Relaxed structures: GaSe

In GaSe, every Se atom was replaced by S or Te. Each began in the structure of GaSe, and the atoms and the lattice relaxed within its symmetry.

GaS (R3m), relaxed in PBE+D3(BJ) (GPAW):
{"group": "R3m", "cell": {"a": 3.608, "c": 23.092}, "sites": [["Ga", "3a", 0, 0, 0.0533], ["Ga", "3a", 0, 0, 0.947], ["S", "3a", 0, 0, 0.566], ["S", "3a", 0, 0, 0.7676]]}

GaS (R3m), held on the lattice of GaSe, relaxed in PBE+D3(BJ) (GPAW):
{"group": "R3m", "cell": {"a": 3.78, "c": 23.809}, "sites": [["Ga", "3a", 0, 0, 0.0518], ["Ga", "3a", 0, 0, 0.9479], ["S", "3a", 0, 0, 0.2383], ["S", "3a", 0, 0, 0.4281]]}
